Bi4S5Te (C2/m)

Bi4S5Te was derived from Bi4Se5Te (C2/m; itself made from Bi2Se3 by substitution) by replacing Se by S.

PBE+D3(BJ): plane-wave DFT (GPAW), gave the structure
HSE06: hybrid DFT (VASP), at the PBE+D3(BJ) geometry
PET-OMat-S+D3(BJ): machine-learned potential, relaxed for itself

Computing times, on virtual CPUs of a shared server
Method | k-points | One run
PBE+D3(BJ) (GPAW) | 6×3×6 | 2.7 min on 8 CPUs
revTPSS (VASP) | 6×3×6 | not given
HSE06 (VASP) | 3×2×3 | not given
PET-OMat-S+D3(BJ) | n/a | under 1 s on 1 CPU
One run is the wall time to compute the 10-atom cell from scratch, at fixed geometry with those k-points, plus any analysis of its bands, orbitals and charges, which differs between methods.

Spin-orbit coupling is left out of the properties listed below, though the crystal holds Bi and Te. The formation energy's elemental references include the S8 molecule.

The crystal is monoclinic (C2/m). Its primitive cell in extended XYZ format, in Å:
10
Lattice="0 4.0803 0 -0.861 0 6.9985 9.391 -2.0402 -0.0617" pbc="T T T"
S 5.929 0 0.749
S 3.179 0 2.756
S -0.43 2.04 3.499
S 5.351 2.04 4.181
S 2.601 2.04 6.188
Te 0 0 0
Bi 1.922 2.04 1.445
Bi 7.179 2.04 2.131
Bi 1.351 0 4.806
Bi 6.608 0 5.491

Property | Method and value
Band gap (eV) | PBE+D3(BJ) gives 0.61, HSE06 gives 1.19
Formation energy (eV/atom) | PBE+D3(BJ) gives −0.389, PET-OMat-S+D3(BJ) gives −0.379
Volume per atom (Å³) | PBE+D3(BJ) gives 26.80, PET-OMat-S+D3(BJ) gives 26.97
Bulk modulus (GPa) | PET-OMat-S+D3(BJ) gives 35
Harmonic-mean electron mass (m_e) | PBE+D3(BJ) gives 0.191
Harmonic-mean hole mass (m_e) | PBE+D3(BJ) gives 0.34

In PBE+D3(BJ) the gap is direct; the valence edge is mainly S p; the conduction edge is mainly Bi p and S s.

At 0 K, PET-OMat-S+D3(BJ) finds no imaginary vibration in a supercell of 80 atoms.